Tetragonal SrCuBiF from first principles

This crystal was modelled from SrCuAsF (P4/nmm) by replacing As by Bi.

How was it computed?
The geometry is from r2SCAN (our DFT code, 500 eV cutoff) under symmetry constraints. Values from PBEsol (our DFT code), the machine-learned potential PET-MAD-S 1.6 and MS-PBEl (VASP) follow a separate relaxation.

Computing times, on virtual CPUs of a shared AMD EPYC server
Method | k-points | One run
r2SCAN (our DFT code) | 9×9×4 | 59 s on 1 CPU
r2SCAN (VASP) | 9×9×4 | not given
PBEsol (our DFT code) | 9×9×4 | 46 s on 1 CPU
r2SCAN (our DFT code, second run) | 9×9×4 | 49 s on 1 CPU
MS-PBEl (VASP) | 9×9×4 | not given
HSEsol (our DFT code) | 7×7×3 | 71 s on 4 CPUs
HSE06 (our DFT code) | 7×7×3 | 41 s on 4 CPUs
PET-MAD-S 1.6 | n/a | under 1 s on 1 CPU
One run is the wall time to compute the 8-atom cell from scratch, at fixed geometry with those k-points, plus any analysis of its bands, orbitals and charges, which differs between methods.

The cell's proportions changed by 26% as it relaxed. MS-PBEl is a meta-GGA “made simple”, meant for molecules on metals. The density of states is a broadened average over interpolated bands, and can be 20% or more from the value at the Fermi level itself.

Where are the atoms?
The crystal is tetragonal (P4/nmm). Its primitive cell in fractional coordinates:
a, b, c = 4.071, 4.071, 10.481 Å; α, β, γ = 90°, 90°, 90°
F 0 0 0.5
F 0.5 0.5 0.5
Cu 0 0 0
Cu 0.5 0.5 0
Bi 0.5 0 0.83
Bi 0 0.5 0.17
Sr 0.5 0 0.3653
Sr 0 0.5 0.6347

What does the calculation predict?
Property | r2SCAN | PBEsol | PET-MAD-S 1.6 | MS-PBEl
Formation energy (eV/atom) | −1.746 | −1.596 | −1.757 | −1.557
Volume per atom (Å³) | 21.71 | 21.15 | 21.77 | 22.11
Bulk modulus (GPa) | n/a | 53 | 52 | n/a
Density of states at E_F (states/eV per atom) | 0.19 | 0.19 | n/a | 0.19
Shear modulus (GPa) | n/a | 21 | 18 | n/a
Debye temperature from elasticity (K) | n/a | 201 | 191 | n/a
Highest phonon at Γ (cm⁻¹) | 299 | 300 | 301 | n/a

It has no band gap in r2SCAN, and the states at the Fermi level are mainly Bi p and Cu d. It has none in HSEsol or HSE06 either.

What is known of its stability?
At 0 K, r2SCAN finds no imaginary vibration at the zone centre.